BiSbTe3 (P2/m)

The starting structure is that of Sb2Te3 (R-3m), with 1/2 of the Sb replaced by Bi in one ordered arrangement.

Method
The geometry is from PBE+D3(BJ) (our DFT code, 420 eV cutoff) under symmetry constraints. Single-point runs followed with the hybrid HSE06 (VASP).

Computing times, on virtual CPUs of a shared Intel Xeon (Granite Rapids) server
Method | k-points | One run
PBE+D3(BJ) (our DFT code) | 4×6×3 | 41 s on 4 CPUs
r2SCAN+rVV10+SOC (our DFT code) | 4×6×3 | 5.7 min on 4 CPUs
HSE06 (VASP) | 2×4×2 | not given
One run is the wall time to compute the 10-atom cell from scratch, at fixed geometry with those k-points, plus any analysis of its bands, orbitals and charges, which differs between methods.

Spin-orbit coupling is left out of the properties listed below, though the crystal holds Bi, Sb and Te.

Properties
Band gap (eV): PBE+D3(BJ) gives 0.09, HSE06 gives 0.34
Formation energy (eV/atom): PBE+D3(BJ) gives −0.175
Volume per atom (Å³): PBE+D3(BJ) gives 32.68

The PBE+D3(BJ) gap is so narrow that the bands may be crossed or inverted.

Experiment
A sample of this composition has been made, with a cell that fits R-3m (Kumar et al., 2025).

Structure
The crystal is monoclinic (P2/m). Its primitive cell in POSCAR format:
BiSbTe3
1.0
7.5092 0 0.0005
0 4.3257 0
-2.503 0 10.0597
Sb Te Bi
2 6 2
Direct
0.1002 0.5 0.8044
0.8998 0.5 0.1956
0.7967 0 0.365
0.2033 0 0.635
0 0 0
0.2808 0.5 0.3731
0.7192 0.5 0.6269
0.5 0.5 0
0.6018 0 0.7994
0.3982 0 0.2006

Bi has 6 Te at 3.07 to 3.22 Å; Sb has 6 Te at 3.00 to 3.19 Å.